Relaxed structures: MoPt2Se6

In MoPt2Se6, every Se atom was replaced by S or Te. Each began in the structure of MoPt2Se6, and the atoms and the lattice relaxed within its symmetry.

MoPt2Se6 (C2/m), spin-polarized, unstable to distortion according to a learned potential, relaxed in r2SCAN+rVV10 (VASP):
{"group": "C2/m", "cell": {"a": 19.403, "b": 3.672, "c": 5.467, "beta": 90.16}, "sites": [["Mo", "2b", 0, 0.5, 0], ["Pt", "4i", 0.1675, 0, 0.0057], ["Se", "4i", 0.0584, 0, 0.2641], ["Se", "4i", 0.1141, 0.5, 0.752], ["Se", "4i", 0.2241, 0.5, 0.2432]]}

MoPt2Se6 (C2/m), spin-polarized, unstable to distortion according to a learned potential, relaxed in rev-vdW-DF2 (VASP):
{"group": "C2/m", "cell": {"a": 19.503, "b": 3.648, "c": 5.354, "beta": 90.73}, "sites": [["Mo", "2b", 0, 0.5, 0], ["Pt", "4i", 0.167, 0, 0.9945], ["Se", "4i", 0.0563, 0, 0.7272], ["Se", "4i", 0.1125, 0.5, 0.255], ["Se", "4i", 0.2235, 0.5, 0.747]]}

MoPt2S6 (C2/m), spin-polarized, unstable to distortion according to a learned potential, relaxed in r2SCAN+rVV10 (VASP):
{"group": "C2/m", "cell": {"a": 18.507, "b": 3.482, "c": 5.324, "beta": 90.11}, "sites": [["Mo", "2b", 0, 0.5, 0], ["Pt", "4i", 0.1674, 0, 0.0048], ["S", "4i", 0.0586, 0, 0.2554], ["S", "4i", 0.1138, 0.5, 0.7582], ["S", "4i", 0.2242, 0.5, 0.236]]}

MoPt2S6 (C2/m), spin-polarized, unstable to distortion according to a learned potential, relaxed in rev-vdW-DF2 (VASP):
{"group": "C2/m", "cell": {"a": 18.497, "b": 3.476, "c": 5.21, "beta": 90.42}, "sites": [["Mo", "2b", 0, 0.5, 0], ["Pt", "4i", 0.1668, 0, 0.9951], ["S", "4i", 0.0565, 0, 0.735], ["S", "4i", 0.1126, 0.5, 0.2486], ["S", "4i", 0.2237, 0.5, 0.7565]]}

MoPt2Te6 (C2/m), spin-polarized, unstable to distortion according to a learned potential, relaxed in rev-vdW-DF2 (VASP):
{"group": "C2/m", "cell": {"a": 21.182, "b": 3.905, "c": 5.606, "beta": 91.14}, "sites": [["Mo", "2b", 0, 0.5, 0], ["Pt", "4i", 0.1682, 0, 0.9933], ["Te", "4i", 0.0573, 0, 0.727], ["Te", "4i", 0.1118, 0.5, 0.2518], ["Te", "4i", 0.2233, 0.5, 0.7424]]}

MoPt2S6 (C2/m), held on the lattice of MoPt2Se6, spin-polarized, relaxed in r2SCAN+rVV10 (VASP):
{"group": "C2/m", "cell": {"a": 19.419, "b": 3.664, "c": 5.48, "beta": 90.05}, "sites": [["Mo", "2b", 0, 0.5, 0], ["Pt", "4i", 0.1687, 0, 0.0047], ["S", "4i", 0.06, 0, 0.2288], ["S", "4i", 0.1152, 0.5, 0.7826], ["S", "4i", 0.2238, 0.5, 0.2171]]}

MoPt2S6 (C2/m), held on the lattice of MoPt2Se6, spin-polarized, relaxed in rev-vdW-DF2 (VASP):
{"group": "C2/m", "cell": {"a": 19.503, "b": 3.648, "c": 5.355, "beta": 90.75}, "sites": [["Mo", "2b", 0, 0.5, 0], ["Pt", "4i", 0.1684, 0, 0.9948], ["S", "4i", 0.0583, 0, 0.7642], ["S", "4i", 0.1143, 0.5, 0.2223], ["S", "4i", 0.2231, 0.5, 0.7755]]}
